Relaxed structures: W3MoS8

One point defect at a time was put into W3MoS8: W vacancy (site 2 of 2); S-on-W antisite (site 2 of 2). The perfect cell has 48 atoms. Its lattice was held, and the atoms relaxed.

A neutral W vacancy (site 2 of 2) in W3MoS8 (P-6m2), 48-atom cell, relaxed in PBE+D3(BJ) (VASP):
{"group": "P-6m2", "cell": {"a": 6.305, "c": 24.229}, "sites": [["Mo", "1b", 0, 0, 0.5], ["Mo", "3k", 0, 0.5, 0.5], ["S", "2g", 0, 0, 0.185], ["S", "2g", 0, 0, 0.315], ["S", "2h", "1/3", "2/3", 0.0628], ["S", "2h", "1/3", "2/3", 0.4355], ["S", "6n", 0.0001, 0.5, 0.1849], ["S", "6n", 0.3333, 0.1667, 0.4355], ["S", "6n", 0.3345, 0.1673, 0.0646], ["S", "6n", 0.5, 0.0001, 0.315], ["W", "2h", "1/3", "2/3", 0.25], ["W", "3j", 0.5071, 0.0141, 0], ["W", "6n", 0.3334, 0.1667, 0.25]]}

A neutral S-on-W antisite (site 2 of 2) in W3MoS8 (P-6m2), 48-atom cell, relaxed in PBE+D3(BJ) (VASP):
{"group": "Amm2", "cell": {"a": 24.229, "b": 6.305, "c": 10.92}, "sites": [["Mo", "2a", 0, 0, 0.1683], ["Mo", "2a", 0, 0, 0.6683], ["Mo", "4d", 0, 0.25, 0.9183], ["S", "2b", 0.5, 0, 0.1011], ["S", "4c", 0.0646, 0, 0.335], ["S", "4c", 0.0646, 0, 0.835], ["S", "4c", 0.1853, 0, 0.1686], ["S", "4c", 0.1854, 0, 0.6686], ["S", "4c", 0.3154, 0, 0.1686], ["S", "4c", 0.3155, 0, 0.6683], ["S", "4c", 0.4353, 0, 0.8354], ["S", "4c", 0.4358, 0, 0.3351], ["S", "8f", 0.0646, 0.25, 0.585], ["S", "8f", 0.1854, 0.2499, 0.9185], ["S", "8f", 0.3155, 0.2498, 0.4186], ["S", "8f", 0.435, 0.2427, 0.5858], ["W", "2b", 0.5, 0, 0.6701], ["W", "4c", 0.2505, 0, 0.3353], ["W", "4c", 0.2505, 0, 0.8353], ["W", "4e", 0.5, 0.2402, 0.4172], ["W", "8f", 0.2504, 0.2499, 0.0851]]}
